Relaxed structures: Rb3CrBr6

Hydrostatic pressure was applied to Rb3CrBr6. The atoms and the lattice relaxed at each pressure.

Rb3CrBr6 (I4/mmm), spin-polarized, unstable to distortion according to a learned potential, relaxed in AM05 (SIESTA):
{"group": "I4/mmm", "cell": {"a": 8.197, "c": 11.847}, "sites": [["Br", "4e", 0, 0, 0.2175], ["Br", "8i", 0, 0.3006, 0], ["Cr", "2a", 0, 0, 0], ["Rb", "2b", 0, 0, 0.5], ["Rb", "4d", 0, 0.5, 0.25]]}

Rb3CrBr6 (I4/mmm), at 2 GPa, spin-polarized, relaxed in PBEsol (GPAW):
{"group": "I4/mmm", "cell": {"a": 7.831, "c": 11.479}, "sites": [["Br", "4e", 0, 0, 0.2222], ["Br", "8i", 0, 0.307, 0], ["Cr", "2a", 0, 0, 0], ["Rb", "2b", 0, 0, 0.5], ["Rb", "4d", 0, 0.5, 0.25]]}

Rb3CrBr6 (I4/mmm), at 2 GPa, spin-polarized, relaxed in AM05 (SIESTA):
{"group": "I4/mmm", "cell": {"a": 7.875, "c": 11.614}, "sites": [["Br", "4e", 0, 0, 0.2211], ["Br", "8i", 0, 0.3059, 0], ["Cr", "2a", 0, 0, 0], ["Rb", "2b", 0, 0, 0.5], ["Rb", "4d", 0, 0.5, 0.25]]}

Rb3CrBr6 (I4/mmm), at 4 GPa, spin-polarized, relaxed in PBEsol (GPAW):
{"group": "I4/mmm", "cell": {"a": 7.635, "c": 11.305}, "sites": [["Br", "4e", 0, 0, 0.2245], ["Br", "8i", 0, 0.3096, 0], ["Cr", "2a", 0, 0, 0], ["Rb", "2b", 0, 0, 0.5], ["Rb", "4d", 0, 0.5, 0.25]]}

Rb3CrBr6 (I4/mmm), at 4 GPa, spin-polarized, relaxed in AM05 (SIESTA):
{"group": "I4/mmm", "cell": {"a": 7.675, "c": 11.424}, "sites": [["Br", "4e", 0, 0, 0.2237], ["Br", "8i", 0, 0.3087, 0], ["Cr", "2a", 0, 0, 0], ["Rb", "2b", 0, 0, 0.5], ["Rb", "4d", 0, 0.5, 0.25]]}

Rb3CrBr6 (I4/mmm), at 8 GPa, spin-polarized, relaxed in PBEsol (GPAW):
{"group": "I4/mmm", "cell": {"a": 7.377, "c": 11.041}, "sites": [["Br", "4e", 0, 0, 0.2275], ["Br", "8i", 0, 0.3126, 0], ["Cr", "2a", 0, 0, 0], ["Rb", "2b", 0, 0, 0.5], ["Rb", "4d", 0, 0.5, 0.25]]}

Rb3CrBr6 (I4/mmm), at 8 GPa, spin-polarized, relaxed in AM05 (SIESTA):
{"group": "I4/mmm", "cell": {"a": 7.412, "c": 11.138}, "sites": [["Br", "4e", 0, 0, 0.227], ["Br", "8i", 0, 0.3118, 0], ["Cr", "2a", 0, 0, 0], ["Rb", "2b", 0, 0, 0.5], ["Rb", "4d", 0, 0.5, 0.25]]}
